Relaxed structures: GaAlNAs

In GaAlNAs, one Al atom in 8 was replaced by Zn, Sn or Er. All runs used one cell of 32 atoms, in which the atoms and the lattice relaxed.

GaAlNAs (Pmn21), relaxed in HSE06:
{"group": "Pmn2_1", "cell": {"a": 3.518, "b": 7.306, "c": 4.852}, "sites": [["Al", "2a", 0, 0.4171, 0.051], ["As", "2a", 0, 0.1423, 0.7609], ["Ga", "2a", 0, 0.8313, 0.9376], ["N", "2a", 0, 0.5883, 0.7505]]}

Zn substituting for Al in GaAlNAs (Pmn21), 1 in 8, relaxed in r2SCAN:
32
Lattice="-6.9248 -0.0042 -4.9559 6.9248 -0.0042 -4.9559 0 -7.2938 -4.9622" pbc="T T T"
N 0 -4.29 -11.15
Ga 0 -6.073 -10.26
Ga -3.47 -6.069 -10.232
Ga 3.47 -6.069 -10.232
Al 0 -3.048 -9.671
N -1.711 -2.999 -8.666
N 1.711 -2.999 -8.666
As -5.208 -6.262 -8.623
As -1.733 -6.268 -8.626
As 1.733 -6.268 -8.626
As 5.208 -6.262 -8.623
Ga -1.716 -1.224 -7.751
Ga 1.716 -1.224 -7.751
Al -1.713 -4.256 -7.192
Al 1.713 -4.256 -7.192
Al -5.169 -4.242 -7.189
Al 5.169 -4.242 -7.189
N 0 -4.376 -6.294
N -3.45 -4.298 -6.174
N 3.45 -4.298 -6.174
As -3.457 -1.023 -6.125
As 0 -1.04 -6.115
As 3.457 -1.023 -6.125
Ga 0 -6.06 -5.316
Al -3.482 -3.047 -4.694
Zn 0 -3.048 -4.696
Al 3.482 -3.047 -4.694
N -1.877 -2.994 -3.642
N 1.877 -2.994 -3.642
Ga -1.755 -1.24 -2.814
Ga 1.755 -1.24 -2.814
As 0 -1.037 -1.201

Zn substituting for Al in GaAlNAs (Pmn21), 1 in 8, relaxed in PBEsol:
32
Lattice="-6.9023 -0.003 -4.9417 6.9023 -0.003 -4.9417 0 -7.2943 -4.9462" pbc="T T T"
N 0 -4.281 -11.119
Ga -3.458 -6.062 -10.213
Ga 0 -6.068 -10.246
Ga 3.458 -6.062 -10.213
Al 0 -3.051 -9.632
As -5.192 -6.264 -8.59
As -1.725 -6.268 -8.593
As 1.725 -6.268 -8.593
As 5.192 -6.264 -8.59
N -1.708 -3.005 -8.642
N 1.708 -3.005 -8.642
Ga -1.708 -1.228 -7.739
Ga 1.708 -1.228 -7.739
Al -5.158 -4.237 -7.159
Al -1.712 -4.248 -7.159
Al 1.712 -4.248 -7.159
Al 5.158 -4.237 -7.159
N 0 -4.359 -6.267
N -3.441 -4.289 -6.16
N 3.441 -4.289 -6.16
As -3.448 -1.021 -6.104
As 0 -1.047 -6.084
As 3.448 -1.021 -6.104
Ga 0 -6.054 -5.31
Al -3.47 -3.051 -4.674
Zn 0 -3.059 -4.669
Al 3.47 -3.051 -4.674
N -1.853 -3.003 -3.641
N 1.853 -3.003 -3.641
Ga -1.745 -1.245 -2.821
Ga 1.745 -1.245 -2.821
As 0 -1.035 -1.189

Zn substituting for Al in GaAlNAs (Pmn21), 1 in 8, relaxed in HSE06:
32
Lattice="-6.9144 -0.0041 -4.9524 6.9144 -0.0041 -4.9524 0 -7.3055 -4.9586" pbc="T T T"
N 0 -4.294 -11.142
Ga 0 -6.074 -10.262
Ga -3.465 -6.073 -10.233
Ga 3.465 -6.073 -10.233
Al 0 -3.058 -9.662
N -1.708 -3.006 -8.66
N 1.708 -3.006 -8.66
As -5.201 -6.272 -8.611
As -1.731 -6.278 -8.615
As 1.731 -6.278 -8.615
As 5.201 -6.272 -8.611
Ga -1.714 -1.231 -7.756
Ga 1.714 -1.231 -7.756
Al -1.71 -4.259 -7.186
Al 1.71 -4.259 -7.186
Al -5.159 -4.243 -7.18
Al 5.159 -4.243 -7.18
N 0 -4.381 -6.291
N -3.444 -4.302 -6.169
N 3.444 -4.302 -6.169
As -3.45 -1.025 -6.113
As 0 -1.036 -6.108
As 3.45 -1.025 -6.113
Ga 0 -6.067 -5.322
Al -3.478 -3.058 -4.687
Zn 0 -3.062 -4.687
Al 3.478 -3.058 -4.687
N -1.876 -3.002 -3.637
N 1.876 -3.002 -3.637
Ga -1.757 -1.247 -2.82
Ga 1.757 -1.247 -2.82
As 0 -1.04 -1.196

Sn substituting for Al in GaAlNAs (Pmn21), 1 in 8, relaxed in r2SCAN:
32
Lattice="-7.1194 -0.0198 -4.9689 7.1194 -0.0198 -4.9689 0 -7.3055 -4.9989" pbc="T T T"
N 0 -4.336 -11.19
Ga 0 -6.088 -10.26
Ga -3.581 -6.078 -10.237
Ga 3.581 -6.078 -10.237
Al 0 -3.074 -9.721
As -5.388 -6.281 -8.697
As -1.796 -6.286 -8.691
As 1.796 -6.286 -8.691
As 5.388 -6.281 -8.697
N -1.711 -3.009 -8.718
N 1.711 -3.009 -8.718
Ga -1.785 -1.253 -7.766
Ga 1.785 -1.253 -7.766
Al -1.779 -4.29 -7.269
Al 1.779 -4.29 -7.269
Al -5.261 -4.271 -7.226
Al 5.261 -4.271 -7.226
N 0 -4.45 -6.425
N -3.54 -4.317 -6.197
N 3.54 -4.317 -6.197
As 0 -1.045 -6.192
As -3.52 -1.007 -6.125
As 3.52 -1.007 -6.125
Ga 0 -6.165 -5.401
Al -3.689 -3.037 -4.73
Al 3.689 -3.037 -4.73
Sn 0 -3.183 -4.57
N -2.209 -2.952 -3.584
N 2.209 -2.952 -3.584
Ga -1.909 -1.218 -2.777
Ga 1.909 -1.218 -2.777
As 0 -1.102 -1.317

Sn substituting for Al in GaAlNAs (Pmn21), 1 in 8, relaxed in PBEsol:
32
Lattice="-7.0733 -0.0233 -4.9706 7.0733 -0.0233 -4.9706 0 -7.3087 -5.0057" pbc="T T T"
N 0 -4.339 -11.198
Ga -3.566 -6.071 -10.251
Ga 0 -6.103 -10.29
Ga 3.566 -6.071 -10.251
Al 0 -3.092 -9.717
As -5.376 -6.286 -8.698
As -1.786 -6.286 -8.688
As 1.786 -6.286 -8.688
As 5.376 -6.286 -8.698
N -1.693 -3.016 -8.724
N 1.693 -3.016 -8.724
Ga -1.765 -1.261 -7.782
Ga 1.765 -1.261 -7.782
Al -1.773 -4.28 -7.262
Al 1.773 -4.28 -7.262
Al -5.239 -4.265 -7.222
Al 5.239 -4.265 -7.222
N 0 -4.454 -6.448
N -3.517 -4.309 -6.204
N 3.517 -4.309 -6.204
As 0 -1.08 -6.156
As -3.492 -0.996 -6.117
As 3.492 -0.996 -6.117
Ga 0 -6.177 -5.457
Al -3.676 -3.04 -4.733
Al 3.676 -3.04 -4.733
Sn 0 -3.252 -4.53
N -2.211 -2.955 -3.585
N 2.211 -2.955 -3.585
Ga -1.913 -1.222 -2.805
Ga 1.913 -1.222 -2.805
As 0 -1.118 -1.331

Sn substituting for Al in GaAlNAs (Pmn21), 1 in 8, relaxed in HSE06:
32
Lattice="-7.0835 -0.0231 -4.9836 7.0835 -0.0231 -4.9836 0 -7.3147 -5.0184" pbc="T T T"
N 0 -4.347 -11.219
Ga -3.569 -6.078 -10.282
Ga 0 -6.101 -10.31
Ga 3.569 -6.078 -10.282
Al 0 -3.091 -9.752
As -5.375 -6.292 -8.72
As -1.792 -6.292 -8.711
As 1.792 -6.292 -8.711
As 5.375 -6.292 -8.72
N -1.69 -3.013 -8.743
N 1.69 -3.013 -8.743
N -4.848 -2.975 -8.574
N 4.848 -2.975 -8.574
Ga -1.764 -1.262 -7.796
Ga 1.764 -1.262 -7.796
Al -5.234 -4.262 -7.255
Al -1.768 -4.286 -7.29
Al 1.768 -4.286 -7.29
Al 5.234 -4.262 -7.255
N 0 -4.461 -6.455
N -3.521 -4.319 -6.214
N 3.521 -4.319 -6.214
As 0 -1.074 -6.169
As -3.499 -1.002 -6.134
As 3.499 -1.002 -6.134
Ga 0 -6.18 -5.46
Al -3.683 -3.044 -4.743
Al 3.683 -3.044 -4.743
Sn 0 -3.254 -4.549
Ga -1.919 -1.227 -2.812
Ga 1.919 -1.227 -2.812
As 0 -1.115 -1.336
